Relaxed structures: Pt

In pure Pt, every Pt atom was replaced by Rh or Ir. Each began in the structure of Pt, and the atoms and the lattice relaxed within its symmetry.

Pt (I4/mmm), relaxed in LDA (GPAW):
{"group": "I4/mmm", "cell": {"a": 3.327, "c": 2.683}, "sites": [["Pt", "2a", 0, 0, 0]]}

Pt (I4/mmm), relaxed in TPSS (VASP):
{"group": "I4/mmm", "cell": {"a": 3.365, "c": 2.737}, "sites": [["Pt", "2a", 0, 0, 0]]}

Pt (I4/mmm), relaxed in HISS (our DFT code):
{"group": "I4/mmm", "cell": {"a": 3.347, "c": 2.702}, "sites": [["Pt", "2a", 0, 0, 0]]}

Pt (I4/mmm), relaxed in rev-vdW-DF2 (CP2K):
{"group": "I4/mmm", "cell": {"a": 3.384, "c": 2.732}, "sites": [["Pt", "2a", 0, 0, 0]]}

Rh (I4/mmm), unstable to distortion according to a learned potential, relaxed in LDA (GPAW):
{"group": "I4/mmm", "cell": {"a": 3.219, "c": 2.629}, "sites": [["Rh", "2a", 0, 0, 0]]}

Rh (I4/mmm), unstable to distortion according to a learned potential, relaxed in vdW-DF3-opt1 (Quantum ESPRESSO):
{"group": "I4/mmm", "cell": {"a": 3.252, "c": 2.657}, "sites": [["Rh", "2a", 0, 0, 0]]}

Rh (I4/mmm), unstable to distortion according to a learned potential, relaxed in TPSS (VASP):
{"group": "I4/mmm", "cell": {"a": 3.253, "c": 2.674}, "sites": [["Rh", "2a", 0, 0, 0]]}

Rh (I4/mmm), unstable to distortion according to a learned potential, relaxed in HISS (our DFT code):
{"group": "I4/mmm", "cell": {"a": 3.236, "c": 2.616}, "sites": [["Rh", "2a", 0, 0, 0]]}

Rh (I4/mmm), unstable to distortion according to a learned potential, relaxed in rev-vdW-DF2 (CP2K):
{"group": "I4/mmm", "cell": {"a": 3.272, "c": 2.675}, "sites": [["Rh", "2a", 0, 0, 0]]}

Ir (I4/mmm), unstable to distortion according to a learned potential, relaxed in r2SCAN (our DFT code):
{"group": "I4/mmm", "cell": {"a": 3.329, "c": 2.647}, "sites": [["Ir", "2a", 0, 0, 0]]}

Ir (I4/mmm), unstable to distortion according to a learned potential, relaxed in LDA (GPAW):
{"group": "I4/mmm", "cell": {"a": 3.288, "c": 2.622}, "sites": [["Ir", "2a", 0, 0, 0]]}

Ir (I4/mmm), unstable to distortion according to a learned potential, relaxed in vdW-DF3-opt1 (Quantum ESPRESSO):
{"group": "I4/mmm", "cell": {"a": 3.326, "c": 2.653}, "sites": [["Ir", "2a", 0, 0, 0]]}

Ir (I4/mmm), unstable to distortion according to a learned potential, relaxed in TPSS (VASP):
{"group": "I4/mmm", "cell": {"a": 3.328, "c": 2.665}, "sites": [["Ir", "2a", 0, 0, 0]]}

Ir (I4/mmm), unstable to distortion according to a learned potential, relaxed in HISS (our DFT code):
{"group": "I4/mmm", "cell": {"a": 3.302, "c": 2.622}, "sites": [["Ir", "2a", 0, 0, 0]]}

Ir (I4/mmm), unstable to distortion according to a learned potential, relaxed in rev-vdW-DF2 (CP2K):
{"group": "I4/mmm", "cell": {"a": 3.332, "c": 2.659}, "sites": [["Ir", "2a", 0, 0, 0]]}
